SnPb5C2Ge4 (C2)

This crystal was derived from Si3CGe2 (I-4m2; itself made from SiGe by substitution) by replacing Si by Sn, then replacing 83.3% of the Sn by Pb in an ordered pattern.

Structure relaxed by PBEsol in the program VASP. Relaxed separately: the machine-learned potential PET-OMAD-S.

Computing times, on virtual CPUs of a shared server
Method | k-points | One run
PBEsol (VASP) | 5×6×6 | 3.3 min on 12 CPUs
PET-OMAD-S | n/a | under 1 s on 1 CPU
One run is the wall time to compute the 12-atom cell from scratch, at fixed geometry with those k-points, plus any analysis of its bands, orbitals and charges, which differs between methods.

The density of states is a broadened average over interpolated bands, and can be 20% or more from the value at the Fermi level itself. The formation energy's elemental references include diamond-cubic C.

Property | Method and value
Formation energy (eV/atom) | PBEsol gives 0.744, PET-OMAD-S gives 0.728
Volume per atom (Å³) | PBEsol gives 26.28, PET-OMAD-S gives 26.25
Bulk modulus (GPa) | PET-OMAD-S gives 51
Density of states within 0.4 eV of E_F (states/eV per atom) | PBEsol gives 0.27

It has no band gap in PBEsol.

At 0 K, PET-OMAD-S finds no imaginary vibration in a supercell of 48 atoms. In PBEsol it is unstable against its elements.

data_SnPb5C2Ge4
_symmetry_space_group_name_H-M 'C2'
_symmetry_Int_Tables_number 5
_cell_length_a 5.889
_cell_length_b 18.176
_cell_length_c 5.893
_cell_angle_alpha 90
_cell_angle_beta 90.85
_cell_angle_gamma 90
loop_
_atom_site_label
_atom_site_fract_x
_atom_site_fract_y
_atom_site_fract_z
C1 0.2405 0.2475 0.2409
Pb1 0 0.6826 0.5
Sn1 0 0.1866 0
Pb2 0 0.814 0
Pb3 0 0.3129 0.5
Pb4 0 0.4973 0
Pb5 0 0.0042 0.5
Ge1 0.2545 0.4092 0.7419
Ge2 0.2533 0.5945 0.2363